Cr4PdC2P (I4/mcm)

The starting structure is that of Fe4CoB2P (I4/mcm), with Fe replaced by Cr, Co replaced by Pd, and B replaced by C.

VASP relaxed the atoms and the lattice in PBE, with PBE PAW potentials (C, P, Cr_pv, Pd), a 520 eV cutoff, Gaussian smearing of 0.1 eV and 7×7×7 k-points along the computed cell's own vectors. The spins are collinear and spin–orbit coupling is left out, so no moment has an orbital part. An atom's moment is the part within a sphere round it, so the atoms' moments needn't add up to the cell's. In a test, such moments on V to Ni lay typically 0.2 to 0.4 μB from measured ordered moments. In a test, a search of spin orders like the one below ended with antiparallel spins for three in four known antiferromagnets, and with parallel ones for seven in eight ferromagnets.

Computing times, on virtual CPUs of a shared Intel Xeon server
Method | k-points | Work | Runs | Total CPU time
PBE (VASP) | 7×7×7 | 1 cell of 16 atoms, relaxed | 9 | 15 h
A total includes any relaxation, mostly from another method's geometry, and further runs for band edges, spin states, other properties or references, whose cells and meshes can differ.

A machine-learned potential finds that the relaxed structure, once disturbed, distorts and gains about 68 meV per atom or more. The PBE formation energy is against the pure elements, each relaxed by the same method, and has no fitted corrections. In a test on known compounds, such values lay typically 0.05 eV per atom from measured enthalpies, and over 0.18 in one case of ten.

The crystal is tetragonal (I4/mcm). Its 16-atom cell in extended XYZ format, in Å:
16
Lattice="-2.7067 2.7067 5.6522 2.7067 -2.7067 5.6522 2.7067 2.7067 -5.6522" pbc="T T T"
C -0.525 2.182 5.652
C 3.231 0.525 0
C 0.525 2.182 0
C 2.182 0.525 5.652
P 0 0 2.826
P 0 0 8.478
Cr 0.861 3.568 -1.676
Cr 1.845 -0.861 3.977
Cr 1.845 0.861 -1.675
Cr 0.861 1.845 3.977
Cr 1.845 -0.861 7.328
Cr 0.861 3.568 1.675
Cr 0.861 1.845 7.328
Cr 1.845 0.861 1.675
Pd 0 0 5.652
Pd 0 0 0

Spin moments in μB, in the same order of atoms:
PBE: −0.02 0.02 −0.02 0.02 0.00 0.00 1.01 −1.00 1.01 −1.00 −1.00 1.01 −1.00 1.01 0.00 0.00

Property | Method and value
Net spin moment of the 16-atom cell | PBE gives 0.01 μB
Formation energy | PBE gives 0.158 eV/atom
Volume | PBE gives 10.35 Å³ per atom

In PBE the state given has antiparallel spins that cancel, and no gap or one of under 0.1 eV. Its spins started with sizes of 3 μB on Cr. The crystal was first relaxed from a start with parallel spins, and two other patterns of signs were then tried at that geometry. The lower lay 7 meV per atom of Cr below the first state, so it was relaxed in its turn and is the one given. The first had parallel spins, with a net moment of 2.84 μB for this cell. So small a difference leaves the true order open. The relaxation kept the symmetry of the atoms and their starting spins. Any distortions of under 0.02 Å were then averaged out.

As the formation energy is positive, the crystal is unstable against its elements in this method.